Relaxed structures from a DFT study of interstitial C in Bi2Te3 (R-3m)

They can include metastable forms and reference structures, such as a clean host or a free molecule. Learned potentials proposed many of the starting structures, and made any amorphous part.

A periodic cell (Bi38CTe57), relaxed in r2SCAN+rVV10:
96
Lattice="-4.3949 10.1496 -10.4599 -15.3822 3.8061 0 -4.3949 12.687 10.4599" pbc="T T T"
Te -19.756 13.951 -10.432
Bi -13.205 12.637 -8.398
Bi -17.573 12.677 -8.405
Bi -8.764 12.653 -8.389
Te -13.138 15.263 -6.762
Te -4.385 7.587 -6.707
Te -15.38 11.395 -6.689
Te -10.984 11.41 -6.689
Te -6.566 11.411 -6.693
Te -17.561 15.249 -6.721
Te -8.801 15.253 -6.742
Te -6.599 6.237 -3.881
Te -8.811 10.13 -3.858
Te -10.988 6.316 -3.777
Te -17.535 10.141 -3.834
Te -4.382 10.147 -3.843
Te -13.189 10.162 -3.78
Te -15.373 13.992 -3.836
Te -11.012 13.994 -3.81
Te -6.594 13.986 -3.814
Te -17.588 17.8 -3.787
Te -13.117 17.8 -3.771
Te -8.772 17.758 -3.734
Bi -4.365 5.004 -2.199
Bi -6.597 8.822 -2.191
Bi -8.785 5.062 -2.088
Bi -10.978 8.885 -2.092
Bi -17.572 12.68 -2.133
Bi -13.185 12.723 -2.091
Bi -8.798 12.686 -2.142
Bi -19.804 16.488 -2.095
Bi -15.348 16.529 -2.148
Bi -13.166 5.061 -2.015
Bi -15.368 8.925 -2.015
Bi -10.914 16.453 -1.985
Bi -6.579 16.47 -2.009
Bi -13.186 20.245 -1.97
Bi -8.759 20.269 -1.993
Bi -17.658 20.241 -1.943
Te -4.383 7.388 -0.276
Te -6.658 11.318 -0.238
Te -8.778 7.617 -0.062
Te -11.015 11.424 -0.072
Te -17.553 15.283 -0.061
Te -10.964 3.798 0.006
Te -2.2 3.824 0.003
Te -6.572 3.851 0.042
Te -13.174 7.622 -0.018
Te -15.387 11.468 -0.012
Te -8.759 15.15 -0.01
Te -13.211 15.247 -0.034
Te -19.809 18.955 0.032
Te -10.991 19.019 0.01
Te -21.955 22.806 0.035
Te -17.557 22.827 0.043
Te -13.193 22.845 0.035
Te -15.435 18.988 0.061
Bi -4.335 10.014 1.608
Bi -6.564 6.22 1.862
Bi -10.972 6.333 1.998
Bi -15.38 6.351 2.017
Bi -17.588 10.161 1.999
Bi -13.207 10.166 2.006
Bi -8.885 10.164 1.984
Bi -15.395 13.96 2.037
Bi -11.031 13.983 1.962
Bi -13.179 17.755 2.049
Bi -15.398 21.539 2.05
Bi -8.737 17.681 2.08
Bi -19.852 21.472 2.099
Bi -10.972 21.539 2.051
Bi -6.532 13.394 2.24
Bi -17.618 17.714 2.192
C -5.457 11.439 3.032
Te -15.402 8.914 3.727
Te -10.995 8.876 3.728
Te -13.206 12.697 3.733
Te -17.668 12.764 3.661
Te -6.438 9.624 3.81
Te -8.972 12.63 3.772
Te -10.986 16.446 3.752
Te -6.629 16.441 3.772
Te -15.355 16.481 3.792
Te -17.587 20.28 3.815
Te -13.174 20.283 3.765
Te -19.713 16.624 4.295
Te -8.762 15.04 6.616
Te -11.028 11.337 6.737
Te -15.385 11.407 6.729
Te -13.179 15.179 6.707
Te -6.589 11.427 6.818
Te -17.533 15.181 6.753
Te -19.765 19.079 6.769
Bi -10.972 13.831 8.347
Bi -15.351 13.919 8.462
Bi -6.598 13.968 8.465

A periodic cell (Bi38CTe57, charge -2), relaxed in r2SCAN+rVV10:
96
Lattice="-4.3949 10.1496 -10.4599 -15.3822 3.8061 0 -4.3949 12.687 10.4599" pbc="T T T"
Te -4.385 10.162 -9.703
Bi -13.193 12.683 -8.393
Bi -8.776 12.694 -8.412
Bi -6.723 8.829 -8.237
Bi -17.475 12.627 -8.196
Te -10.956 11.426 -6.69
Te -13.175 15.227 -6.664
Te -8.781 15.212 -6.686
Te -4.418 7.579 -6.573
Te -6.645 11.443 -6.579
Te -15.206 11.333 -6.546
Te -17.544 15.259 -6.549
Te -8.781 17.717 -3.819
Te -6.594 6.335 -3.677
Te -10.932 6.368 -3.747
Te -17.558 10.139 -3.722
Te -13.138 10.134 -3.699
Te -8.799 10.148 -3.686
Te -4.407 10.156 -3.713
Te -15.364 13.947 -3.72
Te -10.983 13.973 -3.715
Te -6.591 13.999 -3.706
Te -17.587 17.796 -3.723
Te -13.184 17.781 -3.745
Bi -10.918 16.575 -2.066
Bi -4.374 4.996 -2.039
Bi -8.851 5.1 -2.02
Bi -10.989 8.803 -2.007
Bi -15.36 8.87 -2.011
Bi -6.592 8.878 -1.977
Bi -17.581 12.687 -2.008
Bi -13.158 12.7 -1.995
Bi -8.791 12.705 -1.993
Bi -19.781 16.529 -2.002
Bi -15.365 16.511 -2.017
Bi -6.652 16.58 -2.044
Bi -17.578 20.337 -2
Bi -13.163 20.338 -2.031
Te -6.571 3.797 0.041
Te -2.122 3.752 0.046
Te -4.386 7.617 0.036
Te -15.382 11.409 0.013
Te -10.981 11.43 0.049
Te -6.6 11.441 0.035
Te -17.584 15.229 0.011
Te -13.191 15.252 0.009
Te -8.789 15.272 0.019
Te -19.788 19.051 0.03
Te -15.377 19.055 -0.009
Te -10.965 19.125 0.016
Te -13.105 22.83 0.025
Te -17.584 22.861 0.031
Te -11.06 3.809 0.098
Te -13.231 7.569 0.086
Te -8.791 7.608 0.069
Te -22.011 22.939 0.061
Bi -15.373 13.983 2.046
Bi -11.006 13.979 2.042
Bi -17.593 17.786 2.042
Bi -13.171 17.801 2.045
Bi -19.77 21.612 2.046
Bi -11.014 6.333 2.096
Bi -6.588 6.327 2.064
Bi -17.568 10.135 2.056
Bi -13.204 10.146 2.065
Bi -4.396 10.136 2.052
Bi -8.803 10.161 2.079
Bi -6.6 13.988 2.069
Bi -8.811 17.807 2.072
Bi -15.345 21.582 2.057
Bi -15.394 6.473 2.262
Te -15.374 16.507 3.749
Te -17.572 20.307 3.746
Te -10.998 8.907 3.798
Te -6.59 8.868 3.78
Te -17.591 12.696 3.755
Te -13.177 12.728 3.765
Te -8.818 12.725 3.777
Te -19.781 16.513 3.777
Te -11.018 16.527 3.773
Te -6.616 16.527 3.77
Te -15.386 9.091 3.913
Te -13.336 20.226 3.885
Te -6.649 11.396 6.557
Te -17.483 15.213 6.584
Te -8.835 15.27 6.649
Te -19.744 19.113 6.575
Te -10.994 11.445 6.726
Te -15.378 11.484 6.756
Te -13.18 15.237 6.753
Bi -4.375 10.479 8.374
Bi -6.293 13.809 8.379
Bi -10.899 14.014 8.405
Bi -17.825 17.618 8.407
Bi -15.372 13.991 8.477
C -19.757 16.507 9.12

A periodic cell (Bi38CTe57, charge -1, atomic moments summing to 0.6 μB), relaxed in r2SCAN+rVV10:
96
Lattice="-4.3949 10.1496 -10.4599 -15.3822 3.8061 0 -4.3949 12.687 10.4599" pbc="T T T"
Te -4.392 10.152 -9.733
Bi -13.187 12.689 -8.413
Bi -8.768 12.686 -8.411
Bi -6.723 8.816 -8.22
Bi -17.453 12.616 -8.191
Te -10.967 11.43 -6.698
Te -13.175 15.225 -6.678
Te -8.781 15.217 -6.693
Te -4.41 7.573 -6.58
Te -15.216 11.331 -6.56
Te -6.636 11.446 -6.581
Te -17.535 15.256 -6.565
Te -10.944 6.351 -3.784
Te -8.781 17.734 -3.808
Te -6.589 6.322 -3.692
Te -17.561 10.139 -3.731
Te -13.141 10.143 -3.716
Te -8.8 10.146 -3.705
Te -4.404 10.156 -3.73
Te -15.364 13.951 -3.732
Te -10.977 13.977 -3.721
Te -6.591 14 -3.718
Te -17.584 17.786 -3.735
Te -13.184 17.776 -3.748
Bi -10.931 16.566 -2.058
Bi -4.362 5.01 -2.03
Bi -8.831 5.083 -2.029
Bi -10.985 8.815 -2.023
Bi -15.358 8.873 -2.022
Bi -6.59 8.875 -1.998
Bi -17.575 12.689 -2.022
Bi -13.158 12.701 -2.008
Bi -8.785 12.706 -2.006
Bi -19.782 16.519 -2.019
Bi -15.37 16.506 -2.025
Bi -6.64 16.572 -2.038
Bi -17.578 20.323 -2.009
Bi -13.177 20.321 -2.025
Te -2.121 3.739 0.028
Te -6.576 3.795 0.031
Te -8.791 7.605 0.046
Te -4.383 7.611 0.024
Te -15.379 11.404 -0.003
Te -10.982 11.418 0.029
Te -6.595 11.431 0.021
Te -17.584 15.227 0.004
Te -13.186 15.253 0.01
Te -8.788 15.259 0.015
Te -19.787 19.046 0.025
Te -15.37 19.048 -0.004
Te -10.963 19.124 0.019
Te -13.092 22.827 0.021
Te -22.013 22.935 0.049
Te -17.572 22.852 0.022
Te -11.074 3.81 0.069
Te -13.23 7.546 0.056
Bi -17.573 10.135 2.042
Bi -13.192 10.144 2.047
Bi -4.399 10.137 2.047
Bi -15.377 13.967 2.034
Bi -11.002 13.969 2.036
Bi -17.595 17.773 2.034
Bi -19.779 21.594 2.027
Bi -11.003 6.335 2.077
Bi -6.587 6.33 2.057
Bi -8.798 10.153 2.065
Bi -6.602 13.975 2.059
Bi -13.174 17.783 2.056
Bi -8.811 17.797 2.063
Bi -15.359 21.578 2.06
Bi -15.381 6.485 2.268
Te -17.588 12.684 3.747
Te -15.372 16.493 3.741
Te -17.575 20.307 3.735
Te -10.994 8.899 3.781
Te -6.591 8.869 3.774
Te -13.18 12.71 3.752
Te -8.811 12.71 3.768
Te -19.777 16.503 3.771
Te -11.008 16.506 3.776
Te -6.609 16.519 3.758
Te -15.38 9.08 3.899
Te -13.34 20.217 3.925
Te -6.651 11.392 6.558
Te -17.495 15.192 6.578
Te -19.76 19.11 6.556
Te -10.992 11.433 6.723
Te -13.166 15.221 6.745
Te -8.82 15.257 6.658
Te -15.376 11.47 6.751
Bi -4.39 10.435 8.346
Bi -6.35 13.838 8.339
Bi -10.908 13.989 8.418
Bi -17.817 17.633 8.356
Bi -15.373 13.986 8.467
C -19.766 16.512 9.123

A periodic cell (Bi38CTe57, charge +1, atomic moments summing to 0.6 μB), relaxed in r2SCAN+rVV10:
96
Lattice="-4.3949 10.1496 -10.4599 -15.3822 3.8061 0 -4.3949 12.687 10.4599" pbc="T T T"
Bi -8.77 12.713 -8.48
Bi -17.582 12.679 -8.42
Bi -13.193 12.711 -8.447
Bi -6.604 8.956 -8.317
Te -10.937 11.439 -6.804
Te -4.388 7.612 -6.691
Te -15.351 11.438 -6.7
Te -6.557 11.474 -6.707
Te -17.568 15.218 -6.701
Te -13.188 15.227 -6.692
Te -8.816 15.188 -6.662
Te -12.879 10.01 -4.078
Te -11.113 13.419 -3.915
Te -6.571 6.348 -3.756
Te -17.541 10.176 -3.785
Te -4.398 10.159 -3.761
Te -10.94 6.323 -3.745
Te -8.69 10.122 -3.718
Te -6.611 13.938 -3.727
Te -15.412 14.015 -3.682
Te -8.852 17.716 -3.71
Te -17.594 17.779 -3.737
Te -13.193 17.759 -3.721
C -12.448 11.902 -3.334
Bi -4.354 5.087 -2.062
Bi -15.317 8.904 -2.127
Bi -13.2 20.328 -2.063
Bi -8.781 20.311 -2.052
Bi -13.176 5.074 -2.028
Bi -8.756 5.056 -2.035
Bi -10.871 8.821 -2.026
Bi -6.529 8.851 -2.005
Bi -8.769 12.612 -1.994
Bi -17.615 12.715 -2.047
Bi -19.781 16.5 -2.011
Bi -6.615 16.487 -2.022
Bi -15.43 16.562 -2.001
Bi -17.583 20.314 -2.007
Bi -11.045 16.585 -1.882
Bi -13.411 12.958 -1.614
Te -2.081 3.869 -0.077
Te -10.985 3.814 -0.004
Te -6.544 3.825 -0.008
Te -13.152 7.635 -0.018
Te -8.762 7.602 0.016
Te -4.361 7.59 0.044
Te -15.427 11.388 0.04
Te -11.026 11.444 0.033
Te -6.587 11.412 0.029
Te -17.59 15.206 0.024
Te -8.809 15.206 0.026
Te -19.785 19.027 0.017
Te -10.995 18.977 -0.041
Te -15.371 19.058 0.03
Te -21.982 22.833 0.006
Te -13.14 22.845 -0.013
Te -17.578 22.855 -0.004
Te -13.225 15.517 0.279
Bi -10.988 6.341 2.043
Bi -15.327 6.361 2.01
Bi -17.596 17.747 2.03
Bi -19.781 21.582 2.039
Bi -15.369 21.566 2.012
Bi -6.598 6.354 2.071
Bi -17.619 10.131 2.134
Bi -4.412 10.137 2.073
Bi -13.18 10.15 2.083
Bi -8.83 10.174 2.07
Bi -15.411 13.98 2.14
Bi -11.01 13.982 2.09
Bi -6.605 13.95 2.069
Bi -8.785 17.737 2.069
Bi -13.198 17.848 2.222
Te -17.569 20.285 3.719
Te -15.377 8.853 3.788
Te -10.994 8.872 3.784
Te -6.623 8.889 3.776
Te -17.61 12.67 3.825
Te -13.201 12.684 3.807
Te -8.801 12.695 3.792
Te -19.78 16.495 3.774
Te -15.42 16.52 3.842
Te -10.967 16.519 3.84
Te -6.579 16.502 3.775
Te -13.198 20.488 3.874
Te -15.397 11.4 6.717
Te -11.002 11.426 6.705
Te -6.587 11.424 6.696
Te -17.578 15.226 6.697
Te -13.174 15.214 6.705
Te -8.77 15.228 6.697
Te -19.734 19.044 6.669
Bi -15.383 13.946 8.417
Bi -10.969 13.967 8.422
Bi -6.568 13.974 8.407
Te -19.764 16.478 10.448

A periodic cell (Bi38CTe57, charge +3, atomic moments summing to 0.6 μB), relaxed in r2SCAN+rVV10:
96
Lattice="-4.3949 10.1496 -10.4599 -15.3822 3.8061 0 -4.3949 12.687 10.4599" pbc="T T T"
Bi -13.24 12.629 -8.414
Bi -17.589 12.693 -8.426
Bi -8.771 12.667 -8.326
Te -4.382 7.618 -6.687
Te -15.407 11.403 -6.692
Te -10.994 11.413 -6.676
Te -6.565 11.402 -6.675
Te -17.581 15.226 -6.705
Te -13.215 15.175 -6.71
Te -8.792 15.22 -6.701
Te -12.896 18.023 -3.902
Te -10.985 6.342 -3.769
Te -6.614 6.373 -3.777
Te -17.588 10.144 -3.78
Te -4.411 10.142 -3.776
Te -13.163 10.182 -3.784
Te -8.79 10.153 -3.77
Te -6.605 13.948 -3.778
Te -15.428 13.985 -3.75
Te -10.966 13.967 -3.76
Te -8.687 17.714 -3.759
Te -17.594 17.736 -3.747
Bi -8.808 5.094 -2.054
Bi -4.438 5.145 -2.067
Bi -15.329 8.944 -2.066
Bi -10.982 8.877 -2.06
Bi -17.64 12.629 -2.061
Bi -13.213 12.744 -2.079
Bi -19.849 16.484 -2.07
Bi -13.184 5.075 -2.037
Bi -6.612 8.897 -2.048
Bi -8.791 12.677 -2.044
Bi -10.848 16.49 -2.027
Bi -6.507 16.467 -2.028
Bi -8.677 20.228 -2.027
Bi -17.584 20.296 -2.045
Bi -15.594 16.406 -1.915
Bi -13.224 20.365 -1.814
Te -10.98 3.801 -0.003
Te -6.585 3.779 0.02
Te -2.197 3.816 -0.038
Te -13.187 7.617 -0.007
Te -8.785 7.622 0.005
Te -4.396 7.653 0.032
Te -15.392 11.427 -0.008
Te -11.025 11.442 -0.018
Te -6.569 11.419 0.025
Te -17.58 15.216 -0.004
Te -8.764 15.224 0.001
Te -13.173 15.253 -0.02
Te -19.725 19.013 0.006
Te -15.359 19.028 -0.009
Te -10.954 19.034 0.008
Te -21.946 22.828 -0.008
Te -17.558 22.824 -0.009
Te -13.176 22.866 0.009
Bi -6.653 6.081 1.93
Bi -15.366 6.323 2.044
Bi -11.003 6.337 2.019
Bi -13.233 10.139 2.033
Bi -8.964 10.238 1.954
Bi -15.283 13.985 2.049
Bi -10.996 13.991 2.035
Bi -6.587 13.973 2.036
Bi -19.757 21.551 2.043
Bi -4.349 10.243 2.105
Bi -17.582 10.256 2.099
Bi -17.543 17.802 2.11
Bi -13.131 17.781 2.063
Bi -8.764 17.769 2.071
Bi -15.368 21.584 2.074
Bi -10.964 21.556 2.059
Te -11.012 8.888 3.744
Te -6.688 8.868 3.686
Te -8.789 12.714 3.738
Te -15.396 8.874 3.757
Te -17.535 12.742 3.789
Te -13.16 12.684 3.768
Te -15.336 16.503 3.776
Te -10.963 16.504 3.778
Te -6.571 16.498 3.768
Te -19.736 16.55 3.793
Te -17.561 20.316 3.796
Te -13.168 20.308 3.776
C -7.173 9.259 5.684
Te -6.625 11.093 6.536
Te -15.35 11.412 6.685
Te -10.948 11.396 6.709
Te -17.545 15.218 6.7
Te -13.171 15.239 6.68
Te -8.777 15.275 6.713
Te -19.779 19.054 6.72
Bi -10.993 13.914 8.333
Bi -15.337 13.957 8.414
Bi -6.588 14.207 8.562
Te -4.397 12.67 10.432

A periodic cell (Bi20CTe30, charge +2), relaxed in r2SCAN+rVV10:
51
Lattice="-10.9873 3.8061 0 -2.1975 6.3435 -10.4599 -2.1975 -8.8809 -10.4599" pbc="T T T"
Te -15.255 1.251 -20.889
Bi -13.083 -0.027 -18.798
Bi -8.684 0.035 -18.75
Te -10.929 -1.323 -17.078
Te -6.499 -1.31 -17.07
Te -13.105 2.485 -17.076
Te -8.722 2.483 -16.982
Te -10.958 1.191 -14.276
Te -6.497 1.281 -14.292
Te -13.16 5.132 -14.317
Te -13.041 -2.516 -14.231
Te -8.641 -2.478 -14.234
Te -4.258 -2.505 -14.234
Bi -10.986 3.703 -12.653
Bi -6.642 3.803 -12.727
Bi -13.282 7.644 -12.577
Bi -10.847 -3.775 -12.498
Bi -13.113 -0.037 -12.456
Bi -8.729 0.025 -12.485
Bi -4.313 0.063 -12.497
Bi -6.431 -3.547 -12.388
Te -6.702 6.662 -10.644
Te -8.505 -5.159 -10.454
Te -13.144 2.531 -10.471
Te -8.763 2.584 -10.506
Te -4.458 2.616 -10.541
Te -11.084 6.327 -10.452
Te -4.3 -5.074 -10.384
Te -10.863 -1.309 -10.424
Te -6.521 -1.19 -10.43
Bi -2.296 1.245 -8.473
Bi -8.805 5.102 -8.454
Bi -2.095 -6.343 -8.374
Bi -10.938 1.286 -8.439
Bi -6.607 1.36 -8.372
Bi -4.295 5.125 -8.381
Bi -8.679 -2.555 -8.304
Bi -4.322 -2.531 -8.349
Te -11.037 3.834 -6.766
Te -2.137 -3.816 -6.651
Te -2.223 3.77 -6.684
Te -6.596 3.853 -6.678
Te -8.773 -0.01 -6.623
Te -4.427 0.037 -6.618
Te -6.605 -1.588 -4.259
Te -2.184 -1.164 -3.866
Te -8.895 2.696 -3.911
Te -4.513 2.49 -3.167
Bi -7.194 0.812 -2.369
Bi -1.961 1.239 -1.958
C -5.547 1.992 -1.253

A periodic cell (Bi20CTe30, charge +2), relaxed in r2SCAN+rVV10:
51
Lattice="-10.9873 3.8061 0 -2.1975 6.3435 -10.4599 -2.1975 -8.8809 -10.4599" pbc="T T T"
Bi -13.183 0 -18.863
Bi -8.83 0.085 -18.815
Te -6.604 -1.414 -17.26
Te -13.184 2.505 -17.064
Te -10.992 -1.163 -17.016
Te -8.632 -2.527 -14.854
Te -6.707 0.69 -14.416
Te -13.127 -2.472 -14.294
Te -4.305 -2.546 -14.234
Te -13.159 5.104 -14.227
Te -8.727 5.144 -14.205
Te -10.9 1.345 -14.142
C -7.972 -0.866 -13.877
Bi -10.928 -3.772 -12.611
Bi -13.124 0.005 -12.52
Bi -10.974 3.891 -12.475
Bi -13.164 7.626 -12.491
Bi -6.454 -3.844 -12.414
Bi -4.291 -0.116 -12.425
Bi -6.581 3.995 -12.316
Bi -8.872 0.229 -12.077
Te -4.427 -5.055 -10.518
Te -13.098 -5.01 -10.527
Te -4.365 2.479 -10.47
Te -6.573 6.326 -10.502
Te -8.775 -5.044 -10.433
Te -10.987 -1.287 -10.436
Te -6.585 -1.244 -10.403
Te -13.163 2.545 -10.45
Te -10.966 6.383 -10.412
Te -8.798 2.765 -10.198
Bi -4.346 4.974 -8.484
Bi -8.78 -2.542 -8.373
Bi -4.363 -2.499 -8.354
Bi -6.591 1.256 -8.361
Bi -2.176 1.269 -8.37
Bi -2.126 -6.386 -8.307
Bi -8.8 5.12 -8.267
Bi -10.937 1.282 -8.232
Te -2.245 -3.867 -6.616
Te -6.588 -3.814 -6.617
Te -8.777 -0.048 -6.578
Te -4.391 -0.03 -6.61
Te -6.57 3.776 -6.625
Te -2.202 3.783 -6.647
Te -11.025 3.785 -6.542
Te -2.199 -1.27 -3.767
Te -8.763 2.594 -3.834
Te -4.342 2.613 -3.79
Bi -6.596 1.334 -2.073
Bi -2.14 1.298 -2.107

A periodic cell (Bi20CTe30, charge -2), relaxed in r2SCAN+rVV10:
51
Lattice="-10.9873 3.8061 0 -2.1975 6.3435 -10.4599 -2.1975 -8.8809 -10.4599" pbc="T T T"
Bi -13.206 -0.08 -18.858
Bi -8.807 -0.037 -18.898
Te -6.618 -1.324 -17.155
Te -13.225 2.524 -17.179
Te -10.983 -1.37 -17.112
Te -13.169 -2.585 -14.339
Te -8.78 -2.56 -14.343
Te -4.409 -2.512 -14.333
Te -6.586 1.314 -14.337
Te -11.017 1.351 -14.345
Te -13.157 5.109 -14.328
Te -8.787 5.077 -14.21
Bi -10.993 -3.837 -12.58
Bi -13.2 0.016 -12.584
Bi -8.825 0.018 -12.631
Bi -4.37 -0.01 -12.616
Bi -6.607 -3.836 -12.54
Bi -10.991 3.806 -12.522
Bi -6.522 3.766 -12.487
Bi -13.117 7.559 -12.469
Te -6.661 -1.31 -10.66
Te -4.417 -5.157 -10.568
Te -2.226 -1.397 -10.586
Te -11.01 -1.298 -10.555
Te -8.814 2.496 -10.572
Te -8.794 -5.093 -10.484
Te -4.349 2.511 -10.503
Te -6.554 6.29 -10.438
Te -13.143 10.107 -10.447
Te -10.973 6.229 -10.319
Bi -4.496 -2.46 -8.61
Bi -6.426 0.969 -8.594
Bi -2.223 -6.329 -8.456
Bi -8.832 -2.579 -8.462
Bi -10.952 1.213 -8.453
Bi -8.758 4.95 -8.357
Bi -4.372 4.984 -8.36
Bi -2.54 1 -8.053
C -4.589 -0.269 -7.904
Te -2.29 -3.772 -6.775
Te -6.632 -3.817 -6.729
Te -8.762 -0.089 -6.742
Te -6.504 3.534 -6.716
Te -10.914 3.609 -6.64
Te -2.173 3.841 -6.604
Te -4.252 0.174 -5.818
Te -2.058 -1.356 -3.753
Te -8.702 2.485 -3.779
Te -4.374 2.561 -3.725
Bi -2.16 1.265 -2.022
Bi -6.62 1.192 -1.933

A periodic cell (Bi20CTe30, charge -2), relaxed in r2SCAN+rVV10:
51
Lattice="-10.9873 3.8061 0 -2.1975 6.3435 -10.4599 -2.1975 -8.8809 -10.4599" pbc="T T T"
Bi -13.251 0.334 -19.042
Bi -8.741 -0.076 -18.772
Te -6.458 -1.372 -17.18
Te -10.931 -1.306 -17.092
Te -8.707 2.482 -17.058
Te -13.058 2.544 -17.016
Te -13.146 4.943 -14.426
Te -4.299 -2.536 -14.266
Te -6.505 1.322 -14.293
Te -10.895 1.265 -14.227
Te -13.082 -2.525 -14.108
Te -8.773 -2.51 -14.118
Bi -13.236 7.524 -12.736
Bi -6.568 -3.779 -12.551
Bi -13.16 0 -12.47
Bi -8.695 -0.004 -12.519
Bi -4.351 -0.006 -12.544
Bi -10.976 3.834 -12.534
Bi -6.628 3.842 -12.548
Bi -11.055 -3.756 -11.867
Te -2.893 5.939 -10.732
Te -11.076 6.439 -10.569
Te -4.488 2.477 -10.503
Te -8.804 2.607 -10.502
Te -6.703 6.383 -10.493
Te -8.605 -5.069 -10.417
Te -4.286 -5.149 -10.434
Te -6.507 -1.298 -10.441
Te -10.839 -1.062 -10.367
Te -13.144 2.57 -10.434
C -12.222 -4.452 -9.917
Bi -1.981 -6.496 -8.552
Bi -6.648 1.26 -8.474
Bi -2.232 1.348 -8.461
Bi -4.297 -2.594 -8.372
Bi -8.868 5.164 -8.427
Bi -8.681 -2.489 -8.292
Bi -11.012 1.366 -8.264
Bi -4.597 4.981 -8.33
Te -2.236 3.871 -6.759
Te -4.443 0.007 -6.723
Te -6.864 3.708 -6.651
Te -2.146 -3.76 -6.578
Te -8.787 0.005 -6.586
Te -11.084 3.942 -6.624
Te -4.541 2.703 -3.957
Te -2.266 -1.196 -3.948
Te -6.593 -1.172 -3.837
Te -8.889 2.759 -3.651
Bi -2.322 1.331 -2.247
Bi -6.656 1.357 -2.116

A periodic cell (Bi20CTe30, charge -2), relaxed in r2SCAN+rVV10:
51
Lattice="-10.9873 3.8061 0 -2.1975 6.3435 -10.4599 -2.1975 -8.8809 -10.4599" pbc="T T T"
Bi -8.785 -0.001 -19.053
Bi -13.198 0.013 -18.932
Te -6.622 -1.275 -17.23
Te -11.005 -1.234 -17.193
Te -13.133 2.474 -17.194
Te -8.78 2.971 -16.365
Te -8.759 -2.466 -14.335
Te -4.318 -2.499 -14.323
Te -13.174 -2.419 -14.34
Te -6.556 1.255 -14.328
Te -13.122 5.082 -14.296
Te -10.973 1.307 -14.205
Te -8.806 5.189 -14.147
Bi -10.992 -3.762 -12.618
Bi -6.548 -3.777 -12.603
Bi -4.376 -0.01 -12.582
Bi -13.227 7.624 -12.613
Bi -13.145 0.02 -12.483
Bi -8.73 0.008 -12.51
Bi -6.577 3.848 -12.535
Bi -11.044 3.791 -12.402
Te -4.396 -5.193 -10.607
Te -8.819 -5.048 -10.627
Te -6.622 6.268 -10.623
Te -10.936 -1.286 -10.507
Te -6.539 -1.241 -10.498
Te -8.795 2.536 -10.466
Te -4.378 2.538 -10.508
Te -11.01 6.391 -10.52
Te -2.262 -1.299 -10.409
Bi -2.123 -6.376 -8.461
Bi -8.444 -2.827 -8.467
Bi -8.826 5.096 -8.461
Bi -4.417 5.091 -8.511
Bi -11.007 1.241 -8.402
Bi -6.593 1.251 -8.367
Bi -2.251 1.272 -8.404
Bi -4.698 -2.766 -8.158
C -6.583 -4.171 -7.946
Te -2.206 -3.96 -6.665
Te -8.803 -0.058 -6.744
Te -11.03 3.792 -6.68
Te -6.632 3.819 -6.719
Te -2.223 3.851 -6.744
Te -4.379 0.156 -6.615
Te -2.208 -1.261 -3.922
Te -8.801 2.588 -3.901
Te -4.399 2.631 -3.882
Bi -2.191 1.335 -2.158
Bi -6.629 1.354 -2.075
Te -10.999 3.814 -0.111

A periodic cell (Bi20CTe30, charge -1, atomic moments summing to 0.5 μB), relaxed in r2SCAN+rVV10:
51
Lattice="-10.9873 3.8061 0 -2.1975 6.3435 -10.4599 -2.1975 -8.8809 -10.4599" pbc="T T T"
Bi -13.151 -0.065 -18.895
Bi -8.751 -0.019 -18.897
Te -6.554 -1.27 -17.155
Te -13.182 2.402 -17.17
Te -10.959 -1.296 -17.134
Te -8.821 2.482 -17.128
Te -13.156 -2.497 -14.293
Te -8.721 -2.496 -14.307
Te -4.356 -2.529 -14.288
Te -10.944 1.285 -14.266
Te -13.186 5.03 -14.345
Te -8.736 5.072 -14.256
Te -6.572 1.272 -14.195
Bi -10.947 -3.827 -12.626
Bi -13.169 7.598 -12.569
Bi -6.565 -3.807 -12.544
Bi -13.15 -0.02 -12.533
Bi -8.767 0.007 -12.512
Bi -4.333 -0.028 -12.51
Bi -11 3.797 -12.535
Bi -6.586 3.782 -12.435
Te -10.963 -1.42 -10.614
Te -13.152 9.988 -10.609
Te -8.775 -5.102 -10.5
Te -6.589 -1.277 -10.453
Te -13.164 2.503 -10.457
Te -8.82 2.527 -10.488
Te -4.371 2.513 -10.467
Te -10.971 6.304 -10.499
Te -6.58 6.365 -10.476
Te -4.359 -5.026 -10.431
Bi -2.113 -6.483 -8.568
Bi -8.781 -2.623 -8.435
Bi -4.424 -2.473 -8.356
Bi -2.116 1.205 -8.39
Bi -6.623 1.268 -8.447
Bi -8.81 5.046 -8.363
Bi -4.376 5.061 -8.444
Bi -11.07 0.922 -8.305
C -12.4 -0.773 -7.586
Te -8.758 -0.129 -6.661
Te -4.446 0.028 -6.671
Te -6.593 3.764 -6.673
Te -2.208 3.754 -6.696
Te -10.935 3.861 -6.624
Te -2.406 -3.345 -6.227
Te -8.754 2.502 -3.896
Te -4.349 2.571 -3.805
Te -2.185 -1.137 -3.717
Bi -6.586 1.245 -2.106
Bi -2.163 1.319 -1.981
